Monoclinic Zn3Sn2Te5 from first principles

This crystal was built from Pb3Sn2Te5 (C2/m; itself made from PbTe by substitution) by replacing Pb by Zn.

VASP relaxed the cell in PBEsol, with PBE PAW potentials (Zn, Sn_d, Te), a 500 eV cutoff, Gaussian smearing of 0.1 eV. A copy was also relaxed with the machine-learned potential PET-MAD-S 1.6.

Computing times, on virtual CPUs of a shared server
Method | k-points | One run
PBEsol (VASP) | 7×7×5 | 5.3 min on 8 CPUs
PET-MAD-S 1.6 | n/a | under 1 s on 1 CPU
One run is the wall time to compute the 10-atom cell from scratch, at fixed geometry with those k-points, plus any analysis of its bands, orbitals and charges, which differs between methods.

A machine-learned potential finds that this structure, once disturbed, distorts and gains at least 85 meV per atom. The density of states is a broadened average over interpolated bands, and can be 20% or more from the value at the Fermi level itself.

The crystal is monoclinic (C2/m). Its primitive cell in fractional coordinates:
a, b, c = 7.24, 7.24, 9.272 Å; α, β, γ = 130.14°, 130.14°, 48.75°
Sn 0.308 0.308 0.7063
Sn 0.692 0.692 0.2937
Te 0.8095 0.8095 0.7221
Te 0.1905 0.1905 0.2779
Te 0.6112 0.6112 0.891
Te 0 0 0.5
Te 0.3888 0.3888 0.109
Zn 0.5 0.5 0.5
Zn 0.9091 0.9091 0.1176
Zn 0.0909 0.0909 0.8824

Property | PBEsol | PET-MAD-S 1.6
Formation energy (eV/atom) | −0.195 | −0.245
Volume per atom (Å³) | 25.81 | 26.93
Density of states at E_F (states/eV per atom) | 0.23 | n/a

It has no band gap in PBEsol.

At 0 K, PET-MAD-S 1.6 finds it unstable, with imaginary vibration at the zone centre (down to 87i cm⁻¹).